NiCr2O4 (Imma)

NiCr2O4 was built from MgCr2O4 (Fd-3m) by replacing Mg by Ni.

PBE: plane-wave DFT (VASP), gave the structure
revPBE: plane-wave DFT (Quantum ESPRESSO), at the PBE geometry

Computing times, on virtual CPUs of a shared server
Method | k-points | One run
PBE (VASP) | 7×7×7 | not given
revPBE (Quantum ESPRESSO) | 7×7×7 | 8.2 min on 12 CPUs
One run is the wall time to compute the 14-atom cell from scratch, at fixed geometry with those k-points, plus any analysis of its bands, orbitals and charges, which differs between methods.

The density of states is a broadened average over interpolated bands, and can be 20% or more from the value at the Fermi level itself. PBE often misses the gap of magnetic compounds like this one. Bulk NiCr2O4 was computed with one antiparallel order, which can lower its symmetry. At its relaxed geometry under PBE, the parallel order ends about 180 meV per magnetic atom higher, and no other order was tried.

Property | PBE | revPBE
Formation energy (eV/atom) | −1.609 | n/a
Spin moment per atom (μB) | 0.28 | 0.01
Volume per atom (Å³) | 10.29 | n/a
Density of states within 0.4 eV of E_F (states/eV per atom) | 0.51 | 0.80

It has no band gap in PBE, and the states at the Fermi level are mainly Ni d and Cr d.

A sample of this composition has been made, with a cell that fits I41/amd (Suchomel et al., 2012).

The machine-learned potential PET-OMat-S relaxes the crystal into a higher symmetry, or very nearly so.

data_NiCr2O4
_symmetry_space_group_name_H-M 'Imma'
_symmetry_Int_Tables_number 74
_cell_length_a 5.873
_cell_length_b 6.09
_cell_length_c 8.055
_cell_angle_alpha 90
_cell_angle_beta 90
_cell_angle_gamma 90
loop_
_atom_site_label
_atom_site_fract_x
_atom_site_fract_y
_atom_site_fract_z
O1 0 0.0325 0.7484
O2 0.2247 0.25 0.5049
Ni1 0 0.25 0.1365
Cr1 0 0 0.5
Cr2 0.25 0.25 0.75